Relaxed structures: GeSi2N4

One point defect at a time was put into GeSi2N4: N vacancy (site 1 of 4); Si vacancy (site 1 of 2); Ge vacancy. The perfect cell has 28 atoms. Its lattice was held, and the atoms relaxed.

A neutral N vacancy (site 1 of 4) in GeSi2N4 (P21/m), 28-atom cell, spin-polarized, relaxed in PBEsol (VASP):
27
Lattice="0 -5.9297 0 7.7418 0 0.0152 -3.8577 2.9649 6.7475" pbc="T T T"
N 5.399 -5.188 0.142
N 5.329 -2.224 0.068
Ge 5.318 -3.701 1.178
Ge 5.318 -0.747 1.178
Si 2.26 -3.693 1.6
Si 2.26 -0.755 1.6
N 1.444 0.741 2
N 1.422 -2.224 2.07
N -0.957 -3.718 2.349
N 3.851 -3.696 2.282
N 3.851 -0.752 2.282
N -0.957 -0.729 2.349
Si -0.158 -2.224 2.792
Si -0.088 0.741 2.814
Si 4.046 -3.714 4.007
Si 4.046 -0.733 4.007
N 0.028 -2.224 4.517
N 4.813 -2.224 4.513
N 4.795 0.741 4.529
N 2.415 -3.701 4.661
N 2.415 -0.747 4.661
Si 1.556 0.741 5.029
Si 1.636 -2.224 5.163
Ge -1.328 0.741 5.525
Ge -1.461 -2.224 5.621
N -1.466 -0.734 6.637
N -1.466 2.216 6.637
